Relaxed structures: K2SbNbO6

Biaxial strain was applied to K2SbNbO6 in the (001) plane. Positive strain is tensile. Indices refer to the conventional cell of the ordered crystal (P4/mmm). The atoms and the rest of the lattice relaxed, so that the only stress is the imposed one.

K2SbNbO6 (P4/mmm), -0.8% biaxial strain in the (001) plane, relaxed in PBEsol (Quantum ESPRESSO):
{"group": "P4/mmm", "cell": {"a": 3.955, "c": 7.961}, "sites": [["K", "2g", 0, 0, 0.2494], ["Nb", "1c", 0.5, 0.5, 0], ["O", "2e", 0, 0.5, 0.5], ["O", "2f", 0, 0.5, 0], ["O", "2h", 0.5, 0.5, 0.2493], ["Sb", "1d", 0.5, 0.5, 0.5]]}

K2SbNbO6 (P4/mmm), -1.6% biaxial strain in the (001) plane, relaxed in PBEsol (Quantum ESPRESSO):
{"group": "P4/mmm", "cell": {"a": 3.923, "c": 7.984}, "sites": [["K", "2g", 0, 0, 0.2493], ["Nb", "1c", 0.5, 0.5, 0], ["O", "2e", 0, 0.5, 0.5], ["O", "2f", 0, 0.5, 0], ["O", "2h", 0.5, 0.5, 0.2494], ["Sb", "1d", 0.5, 0.5, 0.5]]}

K2SbNbO6 (P4/mmm), -2.4% biaxial strain in the (001) plane, relaxed in PBEsol (Quantum ESPRESSO):
{"group": "P4/mmm", "cell": {"a": 3.891, "c": 8.009}, "sites": [["K", "2g", 0, 0, 0.2493], ["Nb", "1c", 0.5, 0.5, 0], ["O", "2e", 0, 0.5, 0.5], ["O", "2f", 0, 0.5, 0], ["O", "2h", 0.5, 0.5, 0.2494], ["Sb", "1d", 0.5, 0.5, 0.5]]}

K2SbNbO6 (P4/mmm), -2.4% biaxial strain in the (001) plane, other dimensions held, relaxed in PBEsol (Quantum ESPRESSO):
{"group": "P4/mmm", "cell": {"a": 3.891, "c": 7.939}, "sites": [["K", "2g", 0, 0, 0.2493], ["Nb", "1c", 0.5, 0.5, 0], ["O", "2e", 0, 0.5, 0.5], ["O", "2f", 0, 0.5, 0], ["O", "2h", 0.5, 0.5, 0.2495], ["Sb", "1d", 0.5, 0.5, 0.5]]}
